MoVP2F2 (P-6m2)

This crystal was derived from MoVP2Cl2 (P-6m2; itself made from MoS2 by substitution) by replacing Cl by F.

How was it computed?
We optimised the atoms and lattice with plane-wave r2SCAN+rVV10 in VASP, keeping the symmetry. We then ran LDA+U (GPAW; U = 3.25 eV on V 3d) on the result.

Computing times, on virtual CPUs of a shared Intel Xeon server
Method | k-points | One run
r2SCAN+rVV10 (VASP) | 15×15×3 | not given
LDA+U (GPAW) | 15×15×3 | 32 min on 2 CPUs
LAK (VASP) | 15×15×3 | not given
One run is the wall time to compute the 6-atom cell from scratch, at fixed geometry with those k-points, plus any analysis of its bands, orbitals and charges, which differs between methods.

A machine-learned potential finds that this structure, once disturbed, distorts and gains at least 242 meV per atom. The formation energy's elemental references include orthorhombic P. The density of states is a broadened average over interpolated bands, and can be 20% or more from the value at the Fermi level itself. The spins were started parallel, and another order may lie lower.

What does the calculation predict?
Property | Method and value
Formation energy (eV/atom) | r2SCAN+rVV10 gives −0.771
Spin moment per atom (μB) | r2SCAN+rVV10 gives 0.11, LDA+U gives 0.02
Volume per atom (Å³) | r2SCAN+rVV10 gives 13.99
Density of states at E_F (states/eV per atom) | r2SCAN+rVV10 gives 0.71, LDA+U gives 0.98

It has no band gap in r2SCAN+rVV10, and the states at the Fermi level are mainly Mo d and V d.

Where are the atoms?
data_MoVP2F2
_symmetry_space_group_name_H-M 'P-6m2'
_symmetry_Int_Tables_number 187
_cell_length_a 2.747
_cell_length_b 2.747
_cell_length_c 12.846
_cell_angle_alpha 90
_cell_angle_beta 90
_cell_angle_gamma 120
loop_
_atom_site_label
_atom_site_fract_x
_atom_site_fract_y
_atom_site_fract_z
P1 0.6667 0.3333 0.3545
F1 0.3333 0.6667 0.1222
V1 0.3333 0.6667 0.5
Mo1 0.6667 0.3333 0